Relaxed structures: BeSO4

One point defect at a time was put into BeSO4: Be vacancy; O vacancy. The perfect cell has 30 atoms. Its lattice was held, and the atoms relaxed.

A neutral Be vacancy in BeSO4 (I-4), 30-atom cell, spin-polarized, relaxed in PBE (Quantum ESPRESSO):
{"group": "I-4", "cell": {"a": 10.286, "c": 6.981}, "sites": [["Be", "8g", 0.1082, 0.3059, 0.9977], ["O", "8g", 0.0132, 0.1212, 0.6682], ["O", "8g", 0.0254, 0.694, 0.8675], ["O", "8g", 0.0647, 0.6013, 0.3685], ["O", "8g", 0.111, 0.1659, 0.109], ["O", "8g", 0.186, 0.7422, 0.6254], ["S", "2c", 0, 0.5, 0.25], ["S", "8g", 0.0915, 0.8027, 0.7604]]}

A neutral O vacancy in BeSO4 (I-4), 30-atom cell, relaxed in PBE (Quantum ESPRESSO):
29
Lattice="0 0 -6.9812 2.3001 6.9002 3.4906 6.9002 -2.3001 -3.4906" pbc="T T T"
O 5.849 -1.702 -9.618
O 3.964 -1.098 -7.808
O 5.133 1.073 -7.757
S 4.467 0.001 -6.866
O 5.709 4.01 -6.169
O 5.668 -0.634 -6.138
Be 6.858 -0.019 -5.288
Be 6.902 4.634 -5.187
Be 2.088 -0.092 -5.09
O 1.826 1.311 -4.489
O 6.331 1.219 -4.343
O 2.945 3.449 -4.299
O 7.502 3.374 -4.321
S 6.896 -2.277 -3.51
S 2.346 2.336 -3.52
S 6.917 2.286 -3.491
O 3.386 1.704 -2.678
O 8.011 1.696 -2.664
O 1.216 2.854 -2.72
O 3.398 6.302 -2.691
O 5.844 2.854 -2.635
Be 4.626 2.244 -1.708
O 4.018 3.537 -0.852
O 8.607 3.549 -0.857
O 0.61 1.093 -0.841
O 5.193 5.7 -0.837
S 4.617 4.589 0.003
O 3.545 5.204 0.832
Be 2.308 4.623 1.734
